PbPd2As2 (P4/nmm)

The starting structure is that of SrPt2As2 (P4/nmm), with Pt replaced by Pd and Sr replaced by Pb.

Method
PBE: plane-wave DFT (Quantum ESPRESSO), gave the structure
PET-MAD-S 1.6: machine-learned potential, relaxed for itself

Computing times, on virtual CPUs of a shared server
Method | k-points | One run
PBE (Quantum ESPRESSO) | 8×8×3 | 2 min on 6 CPUs
PET-MAD-S 1.6 | n/a | under 1 s on 1 CPU
One run is the wall time to compute the 10-atom cell from scratch, at fixed geometry with those k-points, plus any analysis of its bands, orbitals and charges, which differs between methods.

The density of states is a broadened average over interpolated bands, and can be 20% or more from the value at the Fermi level itself.

Structure
The crystal is tetragonal (P4/nmm). Its primitive cell in extended XYZ format, in Å:
10
Lattice="4.4173 0 0 0 4.4173 0 0 0 10.4397" pbc="T T T"
As 0 2.209 9.075
As 2.209 0 1.364
As 2.209 2.209 5.22
As 0 0 5.22
Pd 2.209 2.209 0
Pd 0 0 0
Pd 0 2.209 6.559
Pd 2.209 0 3.88
Pb 0 2.209 2.417
Pb 2.209 0 8.023

Properties
Formation energy (eV/atom): PBE gives −0.249, PET-MAD-S 1.6 gives −0.228
Volume per atom (Å³): PBE gives 20.37, PET-MAD-S 1.6 gives 19.92
Density of states at E_F (states/eV per atom): PBE gives 0.46

It has no band gap in PBE, and the states at the Fermi level are mainly As p and Pd d.

Stability
At 0 K, PET-MAD-S 1.6 finds it unstable, with imaginary vibration at the zone centre (down to 41i cm⁻¹).